Relaxed structures: InGaO3

In InGaO3, every Ga atom was replaced by Al or Sc. Each began in the structure of InGaO3, and the atoms and the lattice relaxed within its symmetry.

InScO3 (Cm), held on the lattice of InGaO3, relaxed in PBEsol (VASP):
{"group": "Cm", "cell": {"a": 12.519, "b": 3.23, "c": 6.025, "beta": 98.96}, "sites": [["In", "2a", 0.0893, 0, 0.8395], ["In", "2a", 0.1566, 0.5, 0.3408], ["O", "2a", 0.0024, 0.5, 0.7151], ["O", "2a", 0.1707, 0, 0.5705], ["O", "2a", 0.1929, 0, 0.1297], ["O", "2a", 0.3251, 0.5, 0.8838], ["O", "2a", 0.3322, 0.5, 0.4548], ["O", "2a", 0.4919, 0, 0.1926], ["Sc", "2a", 0.3395, 0, 0.6851], ["Sc", "2a", 0.3995, 0.5, 0.1881]]}
